Relaxed structures: InSb

The outermost plane of Sb on both faces of a (110) film of InSb was replaced by P, As or Bi. The film has 10 atoms in its cell. They relaxed, at the in-plane lattice that an earlier step gave it.

A (110) film of InSb, about 12 Å thick, relaxed in PBEsol (VASP):
10
Lattice="6.5228 0 0 0 4.6123 0 0 0 22.2244" pbc="T T F"
Sb 4.993 0 6.226
In 3.629 2.306 7.065
In 6.341 0 8.726
Sb 1.462 2.306 8.828
Sb 4.786 0 11.112
In 3.134 2.306 11.112
Sb 1.462 2.306 13.396
In 6.341 0 13.498
In 3.629 2.306 15.16
Sb 4.993 0 15.999

A (110) film of InSb, about 12 Å thick, with P for the outermost Sb, relaxed in PBEsol (VASP):
10
Lattice="6.5228 0 0 0 4.6123 0 0 0 22.7737" pbc="T T F"
P 4.894 0 6.886
In 3.788 2.306 7.472
In 6.324 0 9
Sb 1.452 2.306 9.057
Sb 4.765 0 11.387
In 3.086 2.306 11.387
Sb 1.452 2.306 13.717
In 6.324 0 13.774
In 3.788 2.306 15.301
P 4.894 0 15.888

A (110) film of InSb, about 12 Å thick, with As for the outermost Sb, relaxed in PBEsol (VASP):
10
Lattice="6.5228 0 0 0 4.6123 0 0 0 22.7737" pbc="T T F"
As 4.936 0 6.744
In 3.738 2.306 7.422
In 6.326 0 9.004
Sb 1.454 2.306 9.069
Sb 4.764 0 11.387
In 3.095 2.306 11.387
Sb 1.454 2.306 13.705
In 6.326 0 13.77
In 3.738 2.306 15.352
As 4.936 0 16.029

A (110) film of InSb, about 12 Å thick, with Bi for the outermost Sb, relaxed in PBEsol (VASP):
10
Lattice="6.5228 0 0 0 4.6123 0 0 0 22.7737" pbc="T T F"
Bi 5.025 0 6.393
In 3.591 2.306 7.307
In 6.338 0 8.998
Sb 1.463 2.306 9.113
Sb 4.79 0 11.387
In 3.143 2.306 11.387
Sb 1.463 2.306 13.661
In 6.338 0 13.776
In 3.591 2.306 15.467
Bi 5.025 0 16.381
